Relaxed structures: Ti2N

In Ti2N, one N atom in 10 was replaced by B, C or O. All runs used one cell of 30 atoms, in which the atoms and the lattice relaxed.

B substituting for N in Ti2N (I41/amd), 1 in 10, relaxed in PBEsol:
{"group": "I-4", "cell": {"a": 9.234, "c": 8.796}, "sites": [["B", "2c", 0, 0.5, 0.25], ["N", "2b", 0, 0, 0.5], ["N", "8g", 0.0972, 0.7994, 0.7502], ["N", "8g", 0.1009, 0.2992, 0.9998], ["Ti", "4e", 0, 0, 0.2692], ["Ti", "4f", 0, 0.5, 0.01], ["Ti", "8g", 0.0987, 0.7992, 0.982], ["Ti", "8g", 0.0992, 0.7997, 0.5185], ["Ti", "8g", 0.1012, 0.3, 0.7685], ["Ti", "8g", 0.1015, 0.2951, 0.2312]]}

C substituting for N in Ti2N (I41/amd), 1 in 10, relaxed in PBEsol:
{"group": "I-4", "cell": {"a": 9.201, "c": 8.789}, "sites": [["C", "2c", 0, 0.5, 0.25], ["N", "2b", 0, 0, 0.5], ["N", "8g", 0.099, 0.7998, 0.75], ["N", "8g", 0.1003, 0.2997, 0], ["Ti", "4e", 0, 0, 0.2691], ["Ti", "4f", 0, 0.5, 0.0161], ["Ti", "8g", 0.0993, 0.8, 0.9812], ["Ti", "8g", 0.1001, 0.2986, 0.2314], ["Ti", "8g", 0.1004, 0.8002, 0.5188], ["Ti", "8g", 0.1007, 0.2997, 0.7687]]}
